Relaxed structures: Ru2CoAgAl4

In Ru2CoAgAl4, every Co atom was replaced by Ni, Rh or Pt. Each began in the structure of Ru2CoAgAl4, and the atoms and the lattice relaxed within its symmetry.

Ru2CoAgAl4 (R-3m), relaxed in rSCAN (VASP):
{"group": "R-3m", "cell": {"a": 4.216, "c": 20.731}, "sites": [["Ag", "3b", 0, 0, 0.5], ["Al", "6c", 0, 0, 0.1168], ["Al", "6c", 0, 0, 0.369], ["Co", "3a", 0, 0, 0], ["Ru", "6c", 0, 0, 0.2485]]}

Ru2CoAgAl4 (R-3m), relaxed in LDA (SIESTA):
{"group": "R-3m", "cell": {"a": 4.18, "c": 20.535}, "sites": [["Ag", "3b", 0, 0, 0.5], ["Al", "6c", 0, 0, 0.1173], ["Al", "6c", 0, 0, 0.3691], ["Co", "3a", 0, 0, 0], ["Ru", "6c", 0, 0, 0.2482]]}

Ru2NiAgAl4 (R-3m), relaxed in LDA (SIESTA):
{"group": "R-3m", "cell": {"a": 4.195, "c": 20.642}, "sites": [["Ag", "3b", 0, 0, 0.5], ["Al", "6c", 0, 0, 0.1185], ["Al", "6c", 0, 0, 0.37], ["Ni", "3a", 0, 0, 0], ["Ru", "6c", 0, 0, 0.2492]]}

Ru2RhAgAl4 (R-3m), relaxed in LDA (SIESTA):
{"group": "R-3m", "cell": {"a": 4.23, "c": 20.714}, "sites": [["Ag", "3b", 0, 0, 0.5], ["Al", "6c", 0, 0, 0.1205], ["Al", "6c", 0, 0, 0.371], ["Rh", "3a", 0, 0, 0], ["Ru", "6c", 0, 0, 0.2478]]}

Ru2PtAgAl4 (R-3m), relaxed in rSCAN (VASP):
{"group": "R-3m", "cell": {"a": 4.291, "c": 21.052}, "sites": [["Ag", "3b", 0, 0, 0.5], ["Al", "6c", 0, 0, 0.1229], ["Al", "6c", 0, 0, 0.3734], ["Pt", "3a", 0, 0, 0], ["Ru", "6c", 0, 0, 0.2504]]}

Ru2PtAgAl4 (R-3m), relaxed in LDA (SIESTA):
{"group": "R-3m", "cell": {"a": 4.257, "c": 20.876}, "sites": [["Ag", "3b", 0, 0, 0.5], ["Al", "6c", 0, 0, 0.1233], ["Al", "6c", 0, 0, 0.3736], ["Pt", "3a", 0, 0, 0], ["Ru", "6c", 0, 0, 0.2505]]}
